Crystal record: MgGeSi (R3m)

This crystal was built from CaGeSi (R3m; itself made from CaGe2 by substitution) by replacing Ca by Mg.

Structure relaxed by PBE in our DFT code. Relaxed separately: the machine-learned potential PET-OMAD-S and PBEsol (VASP).

Computing times, on virtual CPUs of a shared Intel Xeon (Granite Rapids) server
Method | k-points | One run
PBE (our DFT code) | 11×11×11 | 22 s on 1 CPU
PBEsol (VASP) | 11×11×11 | not given
TPSS (VASP) | 11×11×11 | not given
PET-OMAD-S | n/a | under 1 s on 1 CPU
One run is the wall time to compute the 3-atom cell from scratch, at fixed geometry with those k-points, plus any analysis of its bands, orbitals and charges, which differs between methods.

The density of states is a broadened average over interpolated bands, and can be 20% or more from the value at the Fermi level itself. The Fermi velocity is from interpolated bands, which at times puts it 10 to 20% too low.

Property | Method and value
Formation energy (eV/atom) | PBE gives 0.011, PET-OMAD-S gives −0.041, PBEsol gives −0.016
Volume per atom (Å³) | PBE gives 20.38, PET-OMAD-S gives 19.62, PBEsol gives 19.86
Bulk modulus (GPa) | PET-OMAD-S gives 60
Density of states at E_F (states/eV per atom) | PBE gives 0.27, PBEsol gives 0.27
Mean Fermi velocity (10⁵ m/s) | PBE gives 7.7, PBEsol gives 7.9

It has no band gap in PBE. Local-orbital PBE+D3 in the program CP2K has no result, as it failed a test of convergence.

At 0 K, PET-OMAD-S finds no imaginary vibration in a supercell of 24 atoms.

The crystal is trigonal (R3m). Its primitive cell in POSCAR format:
MgGeSi
1.0
-1.9241 -3.3327 0
-3.8483 0 0
1.9241 -1.1109 -4.7673
Si Mg Ge
1 1 1
Direct
0.2058 0.5884 0.3827
0.999 0.0021 0.0031
0.7953 0.4095 0.6142